Relaxed structures: Sr2PbSnO6

Hydrostatic pressure was applied to Sr2PbSnO6. The atoms and the lattice relaxed at each pressure.

Sr2PbSnO6 (P21/c), at 4 GPa, relaxed in HSE06:
{"group": "P2_1/c", "cell": {"a": 5.73, "b": 5.8, "c": 9.94, "beta": 125.13}, "sites": [["O", "4e", 0.1724, 0.5245, 0.7557], ["O", "4e", 0.2562, 0.2034, 0.543], ["O", "4e", 0.3432, 0.7142, 0.5446], ["Pb", "2a", 0, 0, 0], ["Sn", "2d", 0.5, 0, 0.5], ["Sr", "4e", 0.2592, 0.5399, 0.2501]]}

Sr2PbSnO6 (P21/c), at 4 GPa, relaxed in PBEsol:
{"group": "P2_1/c", "cell": {"a": 5.729, "b": 5.826, "c": 9.943, "beta": 125.11}, "sites": [["O", "4e", 0.1656, 0.5292, 0.7564], ["O", "4e", 0.2568, 0.1999, 0.5466], ["O", "4e", 0.3515, 0.7121, 0.5487], ["Pb", "2a", 0, 0, 0], ["Sn", "2d", 0.5, 0, 0.5], ["Sr", "4e", 0.2611, 0.5454, 0.2501]]}

Sr2PbSnO6 (P21/c), at 4 GPa, relaxed in r2SCAN:
{"group": "P2_1/c", "cell": {"a": 5.75, "b": 5.816, "c": 9.971, "beta": 125.14}, "sites": [["O", "4e", 0.1721, 0.5244, 0.7563], ["O", "4e", 0.2566, 0.2023, 0.5434], ["O", "4e", 0.345, 0.7142, 0.5451], ["Pb", "2a", 0, 0, 0], ["Sn", "2d", 0.5, 0, 0.5], ["Sr", "4e", 0.2593, 0.5406, 0.2502]]}

Sr2PbSnO6 (P21/c), at 4 GPa, relaxed in r2SCAN+rVV10:
{"group": "P2_1/c", "cell": {"a": 5.734, "b": 5.797, "c": 9.943, "beta": 125.14}, "sites": [["O", "4e", 0.1718, 0.5238, 0.7562], ["O", "4e", 0.2562, 0.2019, 0.5435], ["O", "4e", 0.3454, 0.7137, 0.5451], ["Pb", "2a", 0, 0, 0], ["Sn", "2d", 0.5, 0, 0.5], ["Sr", "4e", 0.2593, 0.5407, 0.2502]]}

Sr2PbSnO6 (P21/c), at 8 GPa, relaxed in HSE06:
{"group": "P2_1/c", "cell": {"a": 5.687, "b": 5.754, "c": 9.865, "beta": 125.13}, "sites": [["O", "4e", 0.1714, 0.5239, 0.7556], ["O", "4e", 0.2555, 0.2026, 0.5434], ["O", "4e", 0.3444, 0.7131, 0.5448], ["Pb", "2a", 0, 0, 0], ["Sn", "2d", 0.5, 0, 0.5], ["Sr", "4e", 0.2592, 0.5404, 0.2502]]}

Sr2PbSnO6 (P21/c), at 8 GPa, relaxed in PBEsol:
{"group": "P2_1/c", "cell": {"a": 5.681, "b": 5.778, "c": 9.861, "beta": 125.11}, "sites": [["O", "4e", 0.1648, 0.5282, 0.7562], ["O", "4e", 0.2558, 0.1991, 0.5467], ["O", "4e", 0.3524, 0.7109, 0.5487], ["Pb", "2a", 0, 0, 0], ["Sn", "2d", 0.5, 0, 0.5], ["Sr", "4e", 0.2612, 0.546, 0.2502]]}

Sr2PbSnO6 (P21/c), at 8 GPa, relaxed in r2SCAN:
{"group": "P2_1/c", "cell": {"a": 5.705, "b": 5.768, "c": 9.894, "beta": 125.14}, "sites": [["O", "4e", 0.1713, 0.5235, 0.7562], ["O", "4e", 0.2558, 0.2015, 0.5437], ["O", "4e", 0.3459, 0.7131, 0.5451], ["Pb", "2a", 0, 0, 0], ["Sn", "2d", 0.5, 0, 0.5], ["Sr", "4e", 0.2593, 0.541, 0.2502]]}

Sr2PbSnO6 (P21/c), at 8 GPa, relaxed in r2SCAN+rVV10:
{"group": "P2_1/c", "cell": {"a": 5.69, "b": 5.751, "c": 9.869, "beta": 125.14}, "sites": [["O", "4e", 0.171, 0.5229, 0.7561], ["O", "4e", 0.2554, 0.2012, 0.5438], ["O", "4e", 0.3463, 0.7126, 0.5452], ["Pb", "2a", 0, 0, 0], ["Sn", "2d", 0.5, 0, 0.5], ["Sr", "4e", 0.2593, 0.5413, 0.2502]]}

Sr2PbSnO6 (P21/c), at 12 GPa, relaxed in HSE06:
{"group": "P2_1/c", "cell": {"a": 5.647, "b": 5.713, "c": 9.797, "beta": 125.13}, "sites": [["O", "4e", 0.1705, 0.5232, 0.7555], ["O", "4e", 0.2548, 0.2018, 0.5437], ["O", "4e", 0.3455, 0.7121, 0.545], ["Pb", "2a", 0, 0, 0], ["Sn", "2d", 0.5, 0, 0.5], ["Sr", "4e", 0.2593, 0.5411, 0.2502]]}

Sr2PbSnO6 (P21/c), at 12 GPa, relaxed in PBEsol:
{"group": "P2_1/c", "cell": {"a": 5.637, "b": 5.735, "c": 9.789, "beta": 125.09}, "sites": [["O", "4e", 0.164, 0.5272, 0.7561], ["O", "4e", 0.2548, 0.1982, 0.5469], ["O", "4e", 0.3534, 0.7098, 0.5487], ["Pb", "2a", 0, 0, 0], ["Sn", "2d", 0.5, 0, 0.5], ["Sr", "4e", 0.2613, 0.5469, 0.2502]]}

Sr2PbSnO6 (P21/c), at 12 GPa, relaxed in r2SCAN:
{"group": "P2_1/c", "cell": {"a": 5.665, "b": 5.725, "c": 9.826, "beta": 125.14}, "sites": [["O", "4e", 0.1705, 0.5225, 0.7561], ["O", "4e", 0.2551, 0.2008, 0.5439], ["O", "4e", 0.3468, 0.7121, 0.5452], ["Pb", "2a", 0, 0, 0], ["Sn", "2d", 0.5, 0, 0.5], ["Sr", "4e", 0.2593, 0.5416, 0.2502]]}

Sr2PbSnO6 (P21/c), at 12 GPa, relaxed in r2SCAN+rVV10:
{"group": "P2_1/c", "cell": {"a": 5.65, "b": 5.709, "c": 9.802, "beta": 125.13}, "sites": [["O", "4e", 0.1703, 0.522, 0.756], ["O", "4e", 0.2547, 0.2004, 0.544], ["O", "4e", 0.3472, 0.7115, 0.5452], ["Pb", "2a", 0, 0, 0], ["Sn", "2d", 0.5, 0, 0.5], ["Sr", "4e", 0.2594, 0.5419, 0.2502]]}
